Relaxed structures: MgZn5O6

In MgZn5O6, every Mg atom was replaced by Ca or Cd. Each began in the structure of MgZn5O6, and the atoms and the lattice relaxed within its symmetry.

MgZn5O6 (P31m), relaxed in LDA (VASP):
{"group": "P31m", "cell": {"a": 5.548, "c": 5.152}, "sites": [["Mg", "1a", 0, 0, 0.0003], ["O", "1a", 0, 0, 0.3802], ["O", "2b", "1/3", "2/3", 0.3794], ["O", "3c", 0, 0.6672, 0.8807], ["Zn", "2b", "1/3", "2/3", 0.9985], ["Zn", "3c", 0, 0.6662, 0.5012]]}

CaZn5O6 (P31m), relaxed in r2SCAN (our DFT code):
{"group": "P31m", "cell": {"a": 5.762, "c": 5.248}, "sites": [["Ca", "1a", 0, 0, 0.9869], ["O", "1a", 0, 0, 0.4278], ["O", "2b", "1/3", "2/3", 0.3766], ["O", "3c", 0, 0.6307, 0.873], ["Zn", "2b", "1/3", "2/3", 0.998], ["Zn", "3c", 0, 0.6559, 0.4997]]}

CaZn5O6 (P31m), relaxed in PBEsol (our DFT code):
{"group": "P31m", "cell": {"a": 5.745, "c": 5.252}, "sites": [["Ca", "1a", 0, 0, 0.9891], ["O", "1a", 0, 0, 0.4257], ["O", "2b", "1/3", "2/3", 0.3761], ["O", "3c", 0, 0.6321, 0.8728], ["Zn", "2b", "1/3", "2/3", 0.9981], ["Zn", "3c", 0, 0.6565, 0.5001]]}

CaZn5O6 (P31m), relaxed in LDA (VASP):
{"group": "P31m", "cell": {"a": 5.688, "c": 5.2}, "sites": [["Ca", "1a", 0, 0, 0.9886], ["O", "1a", 0, 0, 0.4262], ["O", "2b", "1/3", "2/3", 0.3765], ["O", "3c", 0, 0.6312, 0.8724], ["Zn", "2b", "1/3", "2/3", 0.9989], ["Zn", "3c", 0, 0.6567, 0.4997]]}

CdZn5O6 (P31m), relaxed in r2SCAN (our DFT code):
{"group": "P31m", "cell": {"a": 5.712, "c": 5.288}, "sites": [["Cd", "1a", 0, 0, 0.9965], ["O", "1a", 0, 0, 0.4182], ["O", "2b", "1/3", "2/3", 0.3759], ["O", "3c", 0, 0.637, 0.8713], ["Zn", "2b", "1/3", "2/3", 0.0014], ["Zn", "3c", 0, 0.6584, 0.4995]]}

CdZn5O6 (P31m), relaxed in PBEsol (our DFT code):
{"group": "P31m", "cell": {"a": 5.699, "c": 5.291}, "sites": [["Cd", "1a", 0, 0, 0.9978], ["O", "1a", 0, 0, 0.4168], ["O", "2b", "1/3", "2/3", 0.3756], ["O", "3c", 0, 0.6378, 0.871], ["Zn", "2b", "1/3", "2/3", 0.0019], ["Zn", "3c", 0, 0.6587, 0.4997]]}

CdZn5O6 (P31m), relaxed in LDA (VASP):
{"group": "P31m", "cell": {"a": 5.642, "c": 5.246}, "sites": [["Cd", "1a", 0, 0, 0.9983], ["O", "1a", 0, 0, 0.4179], ["O", "2b", "1/3", "2/3", 0.3754], ["O", "3c", 0, 0.6368, 0.8703], ["Zn", "2b", "1/3", "2/3", 0.0025], ["Zn", "3c", 0, 0.6585, 0.4997]]}

CdZn5O6 (P31m), held on the lattice of MgZn5O6, relaxed in r2SCAN (our DFT code):
{"group": "P31m", "cell": {"a": 5.612, "c": 5.196}, "sites": [["Cd", "1a", 0, 0, 0.9972], ["O", "1a", 0, 0, 0.4195], ["O", "2b", "1/3", "2/3", 0.3762], ["O", "3c", 0, 0.6365, 0.8708], ["Zn", "2b", "1/3", "2/3", 0.0024], ["Zn", "3c", 0, 0.6584, 0.4986]]}

CdZn5O6 (P31m), held on the lattice of MgZn5O6, relaxed in PBEsol (our DFT code):
{"group": "P31m", "cell": {"a": 5.606, "c": 5.2}, "sites": [["Cd", "1a", 0, 0, 0.9982], ["O", "1a", 0, 0, 0.4183], ["O", "2b", "1/3", "2/3", 0.3761], ["O", "3c", 0, 0.6373, 0.8706], ["Zn", "2b", "1/3", "2/3", 0.0027], ["Zn", "3c", 0, 0.6587, 0.4987]]}

CdZn5O6 (P31m), held on the lattice of MgZn5O6, relaxed in LDA (VASP):
{"group": "P31m", "cell": {"a": 5.548, "c": 5.152}, "sites": [["Cd", "1a", 0, 0, 0.9987], ["O", "1a", 0, 0, 0.4195], ["O", "2b", "1/3", "2/3", 0.376], ["O", "3c", 0, 0.6363, 0.8699], ["Zn", "2b", "1/3", "2/3", 0.0032], ["Zn", "3c", 0, 0.6585, 0.4986]]}
